Relaxed structures: Ni2AuSn

In Ni2AuSn, every Sn atom was replaced by Ge, Sb, Pb or Bi. Each began in the structure of Ni2AuSn, and the atoms and the lattice relaxed within its symmetry.

Ni2AuPb (Fm-3m), held on the lattice of Ni2AuSn, spin-polarized, relaxed in PBEsol (GPAW):
{"group": "Fm-3m", "cell": {"a": 6.113}, "sites": [["Au", "4a", 0, 0, 0], ["Ni", "8c", 0.25, 0.25, 0.25], ["Pb", "4b", 0, 0, 0.5]]}
